Relaxed structures: KB2SbO6

One point defect at a time was put into KB2SbO6: O interstitial; Li interstitial; Cu interstitial. The perfect cell has 40 atoms. Its lattice was held, and the atoms relaxed.

A neutral O interstitial in KB2SbO6 (R-3), 40-atom cell, relaxed in r2SCAN:
41
Lattice="0 5.6421 6.0783 -4.8862 -2.8211 6.0783 4.8862 -2.8211 6.0783" pbc="T T T"
O 0.849 -1.029 4.082
B -0.029 0.023 4.059
O 0.443 1.314 4.147
O -1.382 -0.21 4.151
K 0.001 -2.772 6.016
K -2.293 1.487 6.046
O -0.468 1.641 7.846
O 1.934 -2.662 7.938
O -2.911 -2.618 7.894
O 3.784 -1.153 7.938
O -1.091 -1.085 7.863
O -3.322 -0.275 7.944
O 1.561 -0.313 7.882
B -0.01 2.939 7.947
O 1.338 3.16 7.859
O -0.912 3.963 7.925
B 2.432 -1.382 7.983
B -2.447 -1.331 7.963
Sb -2.441 -4.166 9.032
Sb -0.016 0.132 8.97
Sb 2.394 -4.203 9.092
O 0.655 -1.508 10.027
B -2.436 1.424 10.148
B 2.437 1.472 10.127
O -1.394 -3.028 10.21
O -1.549 0.362 10.174
O 3.301 0.409 10.231
O 1.074 1.256 10.157
O -1.943 2.702 10.183
O 2.908 2.756 10.187
O 0.858 -3.931 10.29
O -3.782 1.181 10.259
B -0.036 -2.874 10.42
O 0.196 -1.797 11.417
K -2.453 -1.342 12.095
K 4.865 2.814 12.125
O 1.337 0.245 14.008
O -0.883 1.101 13.955
O -0.532 -1.238 14.074
B -0.021 0.034 14.065
Sb -0.012 -2.783 15.164

A neutral O interstitial in KB2SbO6 (R-3), 40-atom cell, relaxed in PBEsol:
41
Lattice="0 5.6422 6.1054 -4.8863 -2.8211 6.1054 4.8863 -2.8211 6.1054" pbc="T T T"
O 0.833 -1.05 4.098
B -0.028 0.022 4.067
O -1.39 -0.185 4.169
O 0.47 1.309 4.164
K 0 -2.773 6.041
K -2.296 1.484 6.077
O -2.935 -2.615 7.931
O -1.083 -1.108 7.895
O 1.578 -0.293 7.922
O -0.496 1.649 7.88
O 1.347 3.138 7.891
O 1.907 -2.656 7.975
B 2.431 -1.381 8.031
B -2.448 -1.331 8.008
O 3.792 -1.178 7.977
O -3.306 -0.256 7.982
B -0.01 2.942 7.991
O -0.896 3.987 7.961
Sb -0.021 0.136 9.008
Sb -2.44 -4.167 9.072
Sb 2.393 -4.202 9.133
O 0.669 -1.515 10.076
O -1.568 0.345 10.217
O 1.064 1.279 10.202
B -2.439 1.426 10.184
B 2.435 1.47 10.162
O -1.921 2.699 10.228
O 2.931 2.749 10.231
O 0.845 -3.948 10.336
O -1.405 -3.014 10.264
O 3.283 0.388 10.274
O -3.792 1.205 10.307
B -0.037 -2.873 10.458
O 0.208 -1.795 11.46
K -2.441 -1.343 12.147
K 4.866 2.819 12.179
O -0.866 1.117 14.019
O -0.552 -1.236 14.132
B -0.019 0.033 14.137
O 1.347 0.221 14.073
Sb -0.012 -2.784 15.233

A neutral Li interstitial in KB2SbO6 (R-3), 40-atom cell, spin-polarized, relaxed in r2SCAN:
{"group": "R3", "cell": {"a": 9.772, "c": 18.235}, "sites": [["B", "3a", 0, 0, 0.2244], ["B", "3a", 0, 0, 0.7747], ["B", "9b", 0.0047, 0.5024, 0.7714], ["B", "9b", 0.167, 0.335, 0.5655], ["K", "3a", 0, 0, 0.9989], ["K", "9b", 0.0199, 0.5108, 0.9992], ["Li", "3a", 0, 0, 0.6376], ["O", "9b", 0.013, 0.2027, 0.1033], ["O", "9b", 0.0139, 0.7073, 0.1037], ["O", "9b", 0.0257, 0.1513, 0.7681], ["O", "9b", 0.0408, 0.3614, 0.5628], ["O", "9b", 0.0485, 0.8635, 0.5793], ["O", "9b", 0.143, 0.6812, 0.5614], ["O", "9b", 0.1523, 0.1242, 0.2287], ["O", "9b", 0.1875, 0.0446, 0.431], ["Sb", "3a", 0, 0, 0.4945], ["Sb", "9b", 0.0009, 0.5002, 0.4992]]}

A neutral Li interstitial in KB2SbO6 (R-3), 40-atom cell, spin-polarized, relaxed in PBEsol:
{"group": "R3", "cell": {"a": 9.773, "c": 18.316}, "sites": [["B", "3a", 0, 0, 0.2239], ["B", "3a", 0, 0, 0.7748], ["B", "9b", 0.0048, 0.5016, 0.7719], ["B", "9b", 0.1662, 0.3347, 0.5649], ["K", "3a", 0, 0, 0.9986], ["K", "9b", 0.0204, 0.5118, 0.9992], ["Li", "3a", 0, 0, 0.6376], ["O", "9b", 0.013, 0.1999, 0.1032], ["O", "9b", 0.0155, 0.7055, 0.1039], ["O", "9b", 0.024, 0.1512, 0.7678], ["O", "9b", 0.0384, 0.3592, 0.5629], ["O", "9b", 0.0474, 0.8629, 0.5789], ["O", "9b", 0.1455, 0.6823, 0.5613], ["O", "9b", 0.1516, 0.1267, 0.2286], ["O", "9b", 0.1863, 0.4783, 0.0982], ["Sb", "3a", 0, 0, 0.495], ["Sb", "9b", 0.0007, 0.5006, 0.4992]]}

A neutral Cu interstitial in KB2SbO6 (R-3), 40-atom cell, spin-polarized, relaxed in r2SCAN:
{"group": "P-1", "cell": {"a": 8.293, "b": 8.293, "c": 8.293, "alpha": 72.2, "beta": 72.2, "gamma": 72.2}, "sites": [["B", "2i", 0.0157, 0.5137, 0.2812], ["B", "2i", 0.0189, 0.0192, 0.7755], ["B", "2i", 0.4759, 0.4767, 0.2317], ["B", "2i", 0.4822, 0.9756, 0.7209], ["Cu", "1c", 0, 0.5, 0], ["K", "2i", 0.2497, 0.7544, 0.4964], ["K", "2i", 0.2902, 0.2118, 0.0001], ["O", "2i", 0.0392, 0.861, 0.8946], ["O", "2i", 0.0396, 0.3664, 0.409], ["O", "2i", 0.134, 0.3571, 0.7073], ["O", "2i", 0.1356, 0.8583, 0.2013], ["O", "2i", 0.1395, 0.5282, 0.1201], ["O", "2i", 0.1466, 0.045, 0.625], ["O", "2i", 0.3482, 0.454, 0.3828], ["O", "2i", 0.3611, 0.1435, 0.3041], ["O", "2i", 0.3646, 0.9479, 0.8777], ["O", "2i", 0.3675, 0.6432, 0.7886], ["O", "2i", 0.4538, 0.6297, 0.1076], ["O", "2i", 0.4557, 0.1329, 0.6032], ["Sb", "2i", 0.2484, 0.2491, 0.5055], ["Sb", "2i", 0.2515, 0.7488, 0.9964]]}

A neutral Cu interstitial in KB2SbO6 (R-3), 40-atom cell, spin-polarized, relaxed in PBEsol:
{"group": "P-1", "cell": {"a": 8.313, "b": 8.313, "c": 8.313, "alpha": 72.0, "beta": 72.0, "gamma": 72.0}, "sites": [["B", "2i", 0.0146, 0.5136, 0.2804], ["B", "2i", 0.0193, 0.0206, 0.7755], ["B", "2i", 0.4751, 0.4765, 0.2304], ["B", "2i", 0.4811, 0.9754, 0.72], ["Cu", "1c", 0, 0.5, 0], ["K", "2i", 0.2495, 0.7544, 0.4963], ["K", "2i", 0.2908, 0.2112, 0.0001], ["O", "2i", 0.0365, 0.8624, 0.8959], ["O", "2i", 0.037, 0.3667, 0.41], ["O", "2i", 0.1346, 0.3554, 0.7094], ["O", "2i", 0.1347, 0.8548, 0.2038], ["O", "2i", 0.1394, 0.5257, 0.1186], ["O", "2i", 0.1482, 0.043, 0.6246], ["O", "2i", 0.3449, 0.4575, 0.3807], ["O", "2i", 0.3611, 0.9512, 0.8765], ["O", "2i", 0.3623, 0.1457, 0.301], ["O", "2i", 0.3683, 0.6449, 0.7855], ["O", "2i", 0.4563, 0.6292, 0.1042], ["O", "2i", 0.4584, 0.1325, 0.6002], ["Sb", "2i", 0.2482, 0.2495, 0.5048], ["Sb", "2i", 0.251, 0.7489, 0.9955]]}
